Relaxed structures: Nb12Al3Sn

One point defect at a time was put into Nb12Al3Sn: Al vacancy (site 1 of 2); Nb-on-Al antisite (site 2 of 2); Nb vacancy (site 3 of 5). The perfect cell has 32 atoms. Its lattice was held, and the atoms relaxed.

A neutral Al vacancy (site 1 of 2) in Nb12Al3Sn (Pmmm), 32-atom cell, relaxed in r2SCAN:
{"group": "Fmmm", "cell": {"a": 10.427, "b": 10.465, "c": 20.793}, "sites": [["Al", "4a", 0, 0, 0], ["Al", "16j", 0.25, 0.25, 0.1256], ["Nb", "16l", 0.13, 0.25, 0.25], ["Nb", "16m", 0, 0.1276, 0.3795], ["Nb", "16m", 0, 0.1286, 0.1214], ["Nb", "16n", 0.2466, 0, 0.0619], ["Nb", "16n", 0.2497, 0, 0.3163], ["Nb", "16o", 0.1212, 0.2473, 0], ["Sn", "8i", 0, 0, 0.2504]]}

A neutral Al vacancy (site 1 of 2) in Nb12Al3Sn (Pmmm), 32-atom cell, relaxed in PBEsol:
{"group": "Fmmm", "cell": {"a": 10.346, "b": 10.378, "c": 20.638}, "sites": [["Al", "4a", 0, 0, 0], ["Al", "16j", 0.25, 0.25, 0.1255], ["Nb", "16l", 0.1298, 0.25, 0.25], ["Nb", "16m", 0, 0.127, 0.3798], ["Nb", "16m", 0, 0.1283, 0.1217], ["Nb", "16n", 0.2476, 0, 0.062], ["Nb", "16n", 0.25, 0, 0.316], ["Nb", "16o", 0.122, 0.2482, 0], ["Sn", "8i", 0, 0, 0.2506]]}

A neutral Nb-on-Al antisite (site 2 of 2) in Nb12Al3Sn (Pmmm), 32-atom cell, relaxed in r2SCAN:
{"group": "Fmm2", "cell": {"a": 10.427, "b": 10.465, "c": 20.793}, "sites": [["Al", "4a", 0, 0, 0.1274], ["Al", "4a", 0, 0, 0.3753], ["Al", "4a", 0, 0, 0.6228], ["Al", "8b", 0.25, 0.25, 0.0001], ["Nb", "4a", 0, 0, 0.8756], ["Nb", "8c", 0, 0.2457, 0.3149], ["Nb", "8c", 0, 0.2457, 0.4381], ["Nb", "8c", 0, 0.2466, 0.6846], ["Nb", "8c", 0, 0.2472, 0.0625], ["Nb", "8d", 0.1205, 0, 0.7477], ["Nb", "8d", 0.1211, 0, 0.2514], ["Nb", "8d", 0.1251, 0, 0.0029], ["Nb", "8d", 0.1264, 0, 0.4988], ["Nb", "16e", 0.2469, 0.1237, 0.3773], ["Nb", "16e", 0.25, 0.1208, 0.6221], ["Sn", "8b", 0.25, 0.25, 0.2494]]}

A neutral Nb-on-Al antisite (site 2 of 2) in Nb12Al3Sn (Pmmm), 32-atom cell, relaxed in PBEsol:
{"group": "Fmm2", "cell": {"a": 10.346, "b": 10.378, "c": 20.638}, "sites": [["Al", "4a", 0, 0, 0.1274], ["Al", "4a", 0, 0, 0.3752], ["Al", "4a", 0, 0, 0.6228], ["Al", "8b", 0.25, 0.25, 0.0002], ["Nb", "4a", 0, 0, 0.8757], ["Nb", "8c", 0, 0.2459, 0.438], ["Nb", "8c", 0, 0.2461, 0.3147], ["Nb", "8c", 0, 0.2465, 0.6849], ["Nb", "8c", 0, 0.2471, 0.0625], ["Nb", "8d", 0.1208, 0, 0.748], ["Nb", "8d", 0.1213, 0, 0.2515], ["Nb", "8d", 0.1253, 0, 0.0027], ["Nb", "8d", 0.1264, 0, 0.4987], ["Nb", "16e", 0.2471, 0.1238, 0.3772], ["Nb", "16e", 0.25, 0.1213, 0.6222], ["Sn", "8b", 0.25, 0.25, 0.2493]]}

A neutral Nb vacancy (site 3 of 5) in Nb12Al3Sn (Pmmm), 32-atom cell, relaxed in r2SCAN:
{"group": "Fmm2", "cell": {"a": 10.427, "b": 10.465, "c": 20.793}, "sites": [["Al", "8c", 0, 0.245, 0.1241], ["Al", "8c", 0, 0.2492, 0.8753], ["Al", "8d", 0.2461, 0, 0.2505], ["Nb", "4a", 0, 0, 0.0636], ["Nb", "4a", 0, 0, 0.1886], ["Nb", "4a", 0, 0, 0.3127], ["Nb", "4a", 0, 0, 0.4371], ["Nb", "4a", 0, 0, 0.575], ["Nb", "4a", 0, 0, 0.8043], ["Nb", "4a", 0, 0, 0.9326], ["Nb", "16e", 0.1199, 0.2488, 0.5007], ["Nb", "16e", 0.1285, 0.2462, 0.2508], ["Nb", "16e", 0.2454, 0.1267, 0.1272], ["Nb", "16e", 0.2486, 0.1271, 0.8712], ["Sn", "8d", 0.2488, 0, 0.4996]]}

A neutral Nb vacancy (site 3 of 5) in Nb12Al3Sn (Pmmm), 32-atom cell, relaxed in PBEsol:
{"group": "Fmm2", "cell": {"a": 10.346, "b": 10.378, "c": 20.638}, "sites": [["Al", "8c", 0, 0.2457, 0.1244], ["Al", "8c", 0, 0.2496, 0.8753], ["Al", "8d", 0.2469, 0, 0.2502], ["Nb", "4a", 0, 0, 0.0633], ["Nb", "4a", 0, 0, 0.1884], ["Nb", "4a", 0, 0, 0.3129], ["Nb", "4a", 0, 0, 0.4375], ["Nb", "4a", 0, 0, 0.575], ["Nb", "4a", 0, 0, 0.8045], ["Nb", "4a", 0, 0, 0.9324], ["Nb", "16e", 0.1202, 0.2487, 0.5007], ["Nb", "16e", 0.1279, 0.2461, 0.2507], ["Nb", "16e", 0.2455, 0.1266, 0.127], ["Nb", "16e", 0.2484, 0.1268, 0.8714], ["Sn", "8d", 0.2489, 0, 0.4996]]}
